Relaxed structures: InAl4PAs4

In InAl4PAs4, one Al atom in 20 (site 2 of 4) was replaced by Mg, Si or Ga. All runs used one cell of 50 atoms, in which the atoms and the lattice relaxed.

InAl4PAs4 (Imm2), relaxed in r2SCAN+D3(BJ)-ATM:
{"group": "Imm2", "cell": {"a": 4.026, "b": 4.026, "c": 28.55}, "sites": [["Al", "2a", 0, 0, 0.0043], ["Al", "2a", 0, 0, 0.2012], ["Al", "2a", 0, 0, 0.6029], ["Al", "2a", 0, 0, 0.793], ["As", "2b", 0, 0.5, 0.1521], ["As", "2b", 0, 0.5, 0.3414], ["As", "2b", 0, 0.5, 0.5536], ["As", "2b", 0, 0.5, 0.9559], ["In", "2a", 0, 0, 0.3986], ["P", "2b", 0, 0.5, 0.7471]]}

Mg substituting for Al (site 2 of 4) in InAl4PAs4 (Imm2), 1 in 20, relaxed in r2SCAN:
50
Lattice="8.0814 4.0522 0 4.0417 -8.1064 0 -6.0616 2.0271 -14.3684" pbc="T T T"
As 2.003 -4.066 -13.083
As -2.024 -4.047 -13.114
As -2.003 0.013 -13.083
As 2.024 -0.006 -13.114
As 2.02 4.053 -13.065
In 4.041 0 -11.457
In -0.019 -4.058 -11.442
In 4.031 -4.051 -11.439
In 0.019 0.005 -11.442
In 4.051 4.05 -11.439
As 0.005 -6.08 -9.808
As 0 -2.027 -9.812
As 4.041 -2.022 -9.816
As -0.004 2.027 -9.808
As 4.04 2.021 -9.816
Al 2.021 -6.08 -8.401
Al 2.025 -2.04 -8.415
Al 6.064 -2.021 -8.418
Al 2.017 2.02 -8.418
Al 6.057 2.039 -8.415
P 2.018 -4.056 -7.095
P 6.062 -4.054 -7.133
P -2.018 0.003 -7.095
P 2.031 -0.015 -7.119
P 6.05 0.014 -7.119
Al 4.059 -4.065 -5.788
Al 8.065 -4.042 -5.788
Al 0.022 0.01 -5.782
Al 4.041 0 -5.778
Al 8.06 -0.01 -5.782
As 4.12 -6.078 -4.425
As 0 -2.027 -4.374
As 4.008 -2.031 -4.375
As 8.003 -2.029 -4.425
As 4.073 2.03 -4.375
Mg 2.021 -6.08 -2.953
Al 6.044 -2.042 -2.99
Al 2.038 2.041 -2.99
Al 2.006 -2.005 -2.936
Al 6.076 2.004 -2.936
As 6.062 -4.054 -1.546
As 10.105 -4.143 -1.488
As 2.018 -3.964 -1.488
As 2.016 0.035 -1.544
As 6.066 -0.035 -1.544
Al 8.089 -4.081 -0.126
Al 4.034 -4.026 -0.126
Al -0.01 -0.02 -0.117
Al 4.041 0 -0.131
Al 8.091 0.019 -0.117

Mg substituting for Al (site 2 of 4) in InAl4PAs4 (Imm2), 1 in 20, relaxed in PBEsol:
50
Lattice="8.0732 4.0453 0 4.0404 -8.0983 0 -6.0568 2.0265 -14.3296" pbc="T T T"
As -2.021 -4.041 -13.073
As 2.022 -0.007 -13.073
As 2.002 -4.063 -13.039
As -2.001 0.015 -13.039
As 2.017 4.048 -13.02
In -0.019 -4.054 -11.41
In 4.028 -4.046 -11.406
In 0.021 0.005 -11.41
In 4.037 -0.002 -11.426
In 4.047 4.043 -11.406
As 0.007 -6.073 -9.784
As 0.001 -2.024 -9.789
As 4.039 -2.019 -9.792
As -0.006 2.025 -9.784
As 4.035 2.016 -9.792
Al 2.021 -6.073 -8.377
Al 2.024 -2.04 -8.393
Al 6.061 -2.019 -8.395
Al 2.014 2.016 -8.395
Al 6.05 2.037 -8.393
P 2.017 -4.052 -7.077
P 6.058 -4.051 -7.117
P -2.016 0.004 -7.077
P 2.03 -0.017 -7.102
P 6.045 0.014 -7.102
Al 4.056 -4.061 -5.779
Al 8.059 -4.041 -5.779
Al 0.023 0.009 -5.773
Al 4.037 -0.002 -5.768
Al 8.052 -0.012 -5.773
As 4.117 -6.073 -4.415
As 0.001 -2.024 -4.366
As 4.003 -2.03 -4.366
As 7.998 -2.029 -4.415
As 4.072 2.027 -4.366
Al 6.036 -2.044 -2.984
Al 2.039 2.041 -2.984
Mg 2.021 -6.073 -2.943
Al 2.003 -1.999 -2.928
Al 6.072 1.996 -2.928
As 6.058 -4.051 -1.54
As 10.098 -4.142 -1.483
As 2.017 -3.959 -1.483
As 2.013 0.038 -1.538
As 6.061 -0.041 -1.538
Al 8.082 -4.08 -0.122
Al 4.033 -4.022 -0.122
Al -0.008 -0.021 -0.112
Al 4.037 -0.002 -0.129
Al 8.083 0.018 -0.112

Mg substituting for Al (site 2 of 4) in InAl4PAs4 (Imm2), 1 in 20, relaxed in r2SCAN+D3(BJ)-ATM:
50
Lattice="8.0517 4.0385 0 4.0262 -8.0777 0 -6.0389 2.0196 -14.3164" pbc="T T T"
As -2.016 -4.033 -13.068
As 2.017 -0.006 -13.068
As 1.995 -4.052 -13.037
As -1.995 0.013 -13.037
As 2.013 4.039 -13.018
In -0.02 -4.044 -11.4
In 4.015 -4.036 -11.397
In 0.02 0.005 -11.4
In 4.026 0 -11.416
In 4.036 4.036 -11.397
As 0.005 -6.059 -9.771
As 0 -2.019 -9.776
As 4.027 -2.014 -9.779
As -0.004 2.02 -9.771
As 4.025 2.014 -9.779
Al 2.013 -6.058 -8.369
Al 2.017 -2.033 -8.384
Al 6.042 -2.013 -8.386
Al 2.01 2.013 -8.386
Al 6.034 2.033 -8.384
P 2.01 -4.041 -7.069
P 6.039 -4.039 -7.107
P -2.01 0.003 -7.069
P 2.024 -0.015 -7.093
P 6.028 0.015 -7.093
Al 4.043 -4.051 -5.767
Al 8.035 -4.028 -5.767
Al 0.022 0.01 -5.761
Al 4.026 0 -5.758
Al 8.03 -0.01 -5.761
As 4.103 -6.057 -4.409
As 0 -2.019 -4.359
As 3.993 -2.023 -4.359
As 7.975 -2.021 -4.409
As 4.059 2.023 -4.359
Al 6.021 -2.035 -2.979
Al 2.031 2.035 -2.979
Mg 2.013 -6.058 -2.942
Al 1.998 -1.998 -2.926
Al 6.054 1.998 -2.926
As 10.067 -4.127 -1.484
As 2.011 -3.951 -1.484
As 6.039 -4.039 -1.541
As 2.008 0.035 -1.539
As 6.043 -0.035 -1.539
Al 8.059 -4.066 -0.126
Al 4.019 -4.012 -0.126
Al -0.009 -0.02 -0.118
Al 4.026 0 -0.131
Al 8.061 0.019 -0.118

Si substituting for Al (site 2 of 4) in InAl4PAs4 (Imm2), 1 in 20, relaxed in r2SCAN:
50
Lattice="8.0664 4.0347 0 4.0332 -8.0693 0 -6.0498 2.0173 -14.2888" pbc="T T T"
As 2.017 4.035 -13.06
As -2.015 -4.039 -13.02
As 2.032 -4.024 -13.045
As -2.032 -0.01 -13.045
As 2.015 0.004 -13.02
In 0.016 -4.031 -11.393
In 4.042 -4.036 -11.393
In -0.016 -0.004 -11.393
In 4.033 0 -11.377
In 4.024 4.036 -11.393
As -0.004 -6.052 -9.757
As 0 -2.017 -9.755
As 0.004 2.017 -9.757
As 4.034 -2.02 -9.748
As 4.032 2.02 -9.748
Al 2.017 -6.052 -8.376
Al 2.012 -2.005 -8.364
Al 6.049 -2.022 -8.358
Al 2.017 2.022 -8.358
Al 6.054 2.005 -8.364
P 2.019 -4.032 -7.066
P -2.019 -0.003 -7.066
P 6.05 -4.035 -7.028
P 2.006 0.011 -7.041
P 6.06 -0.011 -7.041
Al 0.022 -4.019 -5.757
Al 4.014 -4.017 -5.752
Al -0.022 -0.015 -5.757
Al 4.033 0 -5.758
Al 4.052 4.017 -5.752
As 3.978 -6.053 -4.311
As 0 -2.017 -4.344
As 4.06 -2.012 -4.346
As 8.122 -2.016 -4.311
As 4.007 2.012 -4.346
Al 2.03 -2.022 -2.97
Al 6.036 2.022 -2.97
Si 2.017 -6.052 -2.938
Al 6.057 -2.006 -2.913
Al 2.009 2.006 -2.913
As 2.018 -4.085 -1.575
As 10.082 -3.985 -1.575
As 6.05 -4.035 -1.537
As 2.023 -0.023 -1.538
As 6.043 0.023 -1.538
Al 4.048 -4.057 -0.124
Al 8.052 -4.013 -0.124
Al 0.018 0.017 -0.132
Al 4.033 0 -0.124
Al 8.049 -0.017 -0.132

Si substituting for Al (site 2 of 4) in InAl4PAs4 (Imm2), 1 in 20, relaxed in PBEsol:
50
Lattice="8.0576 4.03 0 4.0288 -8.0601 0 -6.0432 2.015 -14.2576" pbc="T T T"
As -2.013 -4.034 -12.981
As 2.032 -4.019 -13.009
As -2.032 -0.011 -13.009
As 2.013 0.004 -12.981
As 2.014 4.03 -13.025
In 0.018 -4.025 -11.366
In 4.039 -4.032 -11.365
In -0.018 -0.005 -11.366
In 4.019 4.032 -11.365
In 4.029 0 -11.347
As -0.005 -6.043 -9.738
As 0 -2.015 -9.736
As 4.029 -2.019 -9.729
As 0.005 2.013 -9.738
As 4.028 2.019 -9.729
Al 2.014 -6.045 -8.358
Al 2.009 -2.002 -8.344
Al 6.042 -2.02 -8.338
Al 2.016 2.02 -8.338
Al 6.048 2.002 -8.344
P 2.016 -4.027 -7.055
P -2.016 -0.003 -7.055
P 6.043 -4.03 -7.015
P 2.004 0.012 -7.028
P 6.054 -0.012 -7.028
Al 0.023 -4.015 -5.751
Al -0.023 -0.015 -5.751
Al 4.029 0 -5.753
Al 4.009 -4.013 -5.745
Al 4.048 4.013 -5.745
As 3.973 -6.046 -4.306
As 0 -2.015 -4.338
As 4.058 -2.009 -4.341
As 8.113 -2.014 -4.306
As 3.999 2.009 -4.341
Al 2.03 -2.023 -2.965
Al 6.028 2.023 -2.965
Si 2.014 -6.045 -2.935
Al 6.053 -2.002 -2.906
Al 2.004 2.002 -2.906
As 2.016 -4.082 -1.57
As 10.07 -3.979 -1.57
As 6.043 -4.03 -1.532
As 2.021 -0.027 -1.532
As 6.036 0.027 -1.532
Al 4.042 -4.054 -0.121
Al 8.044 -4.007 -0.121
Al 0.017 0.019 -0.129
Al 4.029 0 -0.119
Al 8.041 -0.019 -0.129

Si substituting for Al (site 2 of 4) in InAl4PAs4 (Imm2), 1 in 20, relaxed in r2SCAN+D3(BJ)-ATM:
50
Lattice="8.0382 4.0201 0 4.0191 -8.0402 0 -6.0286 2.0101 -14.2351" pbc="T T T"
As -2.008 -4.024 -12.971
As 2.026 -4.01 -12.997
As -2.026 -0.01 -12.997
As 2.008 0.004 -12.971
As 2.01 4.02 -13.012
In 0.017 -4.016 -11.35
In -0.017 -0.004 -11.35
In 4.028 -4.021 -11.35
In 4.019 0 -11.333
In 4.01 4.021 -11.35
As -0.004 -6.03 -9.719
As 0 -2.01 -9.717
As 4.02 -2.014 -9.71
As 0.004 2.009 -9.719
As 4.019 2.014 -9.71
Al 2.01 -6.03 -8.344
Al 2.005 -1.998 -8.331
Al 6.028 -2.015 -8.325
Al 2.01 2.015 -8.325
Al 6.033 1.998 -8.331
P 2.012 -4.017 -7.039
P 6.029 -4.02 -7.001
P -2.012 -0.003 -7.039
P 1.999 0.011 -7.014
P 6.039 -0.011 -7.014
Al 0.022 -4.005 -5.735
Al 4.001 -4.003 -5.729
Al -0.022 -0.015 -5.735
Al 4.019 0 -5.736
Al 4.038 4.003 -5.729
As 3.964 -6.031 -4.295
As 0 -2.01 -4.327
As 4.046 -2.004 -4.33
As 8.093 -2.009 -4.295
As 3.992 2.004 -4.33
Al 2.023 -2.016 -2.96
Al 6.015 2.016 -2.96
Si 2.01 -6.03 -2.928
Al 6.036 -1.998 -2.903
Al 2.002 1.998 -2.903
As 2.011 -4.07 -1.57
As 10.046 -3.97 -1.57
As 6.029 -4.02 -1.532
As 2.016 -0.024 -1.533
As 6.022 0.024 -1.533
Al 4.033 -4.042 -0.124
Al 8.024 -3.998 -0.124
Al 0.017 0.018 -0.133
Al 4.019 0 -0.124
Al 8.021 -0.018 -0.133

Ga substituting for Al (site 2 of 4) in InAl4PAs4 (Imm2), 1 in 20, relaxed in r2SCAN:
50
Lattice="8.0804 4.0402 0 4.0402 -8.0805 0 -6.0603 2.0201 -14.327" pbc="T T T"
As -2.02 -4.04 -13.061
As 2.021 -4.04 -13.063
As -2.021 -0.001 -13.063
As 2.02 0 -13.061
As 2.02 4.04 -13.064
In 0.001 -4.04 -11.421
In 4.041 -4.041 -11.421
In -0.001 0 -11.421
In 4.04 0 -11.421
In 4.039 4.041 -11.421
As 0 -6.06 -9.782
As 0 -2.02 -9.782
As 4.04 -2.02 -9.782
As 0 2.02 -9.782
As 4.04 2.02 -9.782
Al 2.02 -6.06 -8.397
Al 2.02 -2.019 -8.397
Al 6.06 -2.02 -8.397
Al 2.02 2.02 -8.397
Al 6.06 2.019 -8.397
P 2.02 -4.04 -7.08
P 6.06 -4.04 -7.079
P -2.02 0 -7.08
P 2.02 0.001 -7.079
P 6.061 -0.001 -7.079
Al 0.002 -4.04 -5.765
Al 4.039 -4.039 -5.764
Al -0.002 -0.001 -5.765
Al 4.04 0 -5.765
Al 4.042 4.039 -5.764
As 4.042 -6.06 -4.359
As 0 -2.02 -4.357
As 4.041 -2.02 -4.357
As 8.079 -2.02 -4.359
As 4.039 2.02 -4.357
Ga 2.02 -6.06 -2.949
Al 2.02 -2.021 -2.95
Al 6.061 -2.02 -2.946
Al 2.019 2.02 -2.946
Al 6.06 2.021 -2.95
As 2.02 -4.039 -1.535
As 6.06 -4.04 -1.536
As 10.101 -4.041 -1.535
As 2.021 -0.001 -1.536
As 6.06 0.001 -1.536
Al 4.041 -4.042 -0.123
Al 8.08 -4.038 -0.123
Al 0.001 0.002 -0.124
Al 4.04 0 -0.123
Al 8.079 -0.002 -0.124

Ga substituting for Al (site 2 of 4) in InAl4PAs4 (Imm2), 1 in 20, relaxed in PBEsol:
50
Lattice="8.0719 4.036 0 4.036 -8.0722 0 -6.054 2.0181 -14.2927" pbc="T T T"
As -2.017 -4.036 -13.022
As 2.02 -4.035 -13.024
As -2.02 -0.001 -13.024
As 2.017 0 -13.022
As 2.018 4.036 -13.025
In 0.002 -4.036 -11.391
In 4.037 -4.037 -11.391
In -0.002 0 -11.391
In 4.036 0 -11.391
In 4.035 4.037 -11.391
As 0 -6.054 -9.762
As 0 -2.018 -9.762
As 4.036 -2.018 -9.762
As 0 2.018 -9.762
As 4.036 2.018 -9.762
Al 2.018 -6.054 -8.376
Al 2.018 -2.017 -8.376
Al 6.054 -2.018 -8.376
Al 2.018 2.018 -8.376
Al 6.054 2.017 -8.376
P 2.018 -4.036 -7.066
P 6.054 -4.036 -7.064
P -2.018 0 -7.066
P 2.018 0.001 -7.065
P 6.054 -0.001 -7.065
Al 0.002 -4.036 -5.756
Al 4.034 -4.036 -5.756
Al -0.002 0 -5.756
Al 4.036 0 -5.757
Al 4.038 4.036 -5.756
As 4.035 -6.054 -4.35
As 0 -2.018 -4.35
As 4.038 -2.018 -4.35
As 8.073 -2.018 -4.35
As 4.034 2.018 -4.35
Ga 2.018 -6.054 -2.944
Al 2.018 -2.02 -2.944
Al 6.055 -2.018 -2.941
Al 2.016 2.018 -2.941
Al 6.053 2.02 -2.944
As 2.018 -4.038 -1.531
As 6.054 -4.036 -1.531
As 10.09 -4.034 -1.531
As 2.018 -0.002 -1.531
As 6.054 0.002 -1.531
Al 4.036 -4.038 -0.12
Al 8.072 -4.034 -0.12
Al 0 0.002 -0.12
Al 4.036 0 -0.119
Al 8.072 -0.002 -0.12

Ga substituting for Al (site 2 of 4) in InAl4PAs4 (Imm2), 1 in 20, relaxed in r2SCAN+D3(BJ)-ATM:
50
Lattice="8.0518 4.026 0 4.0259 -8.052 0 -6.0389 2.013 -14.2745" pbc="T T T"
As -2.012 -4.026 -13.014
As 2.014 -4.025 -13.015
As -2.014 -0.001 -13.015
As 2.012 0 -13.014
As 2.013 4.026 -13.017
In 0.001 -4.026 -11.379
In 4.027 -4.026 -11.379
In -0.001 0 -11.379
In 4.026 0 -11.378
In 4.025 4.026 -11.379
As 0 -6.039 -9.745
As 0 -2.013 -9.745
As 4.026 -2.013 -9.745
As 0 2.013 -9.745
As 4.026 2.013 -9.745
Al 2.013 -6.039 -8.365
Al 2.013 -2.012 -8.365
Al 6.039 -2.013 -8.365
Al 2.013 2.013 -8.365
Al 6.039 2.012 -8.365
P 2.013 -4.026 -7.054
P 6.039 -4.026 -7.052
P -2.013 0 -7.054
P 2.013 0.001 -7.053
P 6.039 -0.001 -7.053
Al 0.002 -4.025 -5.744
Al 4.024 -4.025 -5.743
Al -0.002 -0.001 -5.744
Al 4.026 0 -5.744
Al 4.027 4.025 -5.743
As 4.027 -6.039 -4.343
As 0 -2.013 -4.342
As 4.027 -2.013 -4.341
As 8.05 -2.013 -4.343
As 4.025 2.013 -4.341
Ga 2.013 -6.039 -2.939
Al 2.013 -2.014 -2.94
Al 6.04 -2.013 -2.936
Al 2.012 2.013 -2.936
Al 6.038 2.014 -2.94
As 2.013 -4.025 -1.53
As 6.039 -4.026 -1.531
As 10.065 -4.027 -1.53
As 2.013 -0.001 -1.531
As 6.038 0.001 -1.531
Al 4.026 -4.028 -0.124
Al 8.051 -4.024 -0.124
Al 0.001 0.002 -0.124
Al 4.026 0 -0.123
Al 8.051 -0.002 -0.124
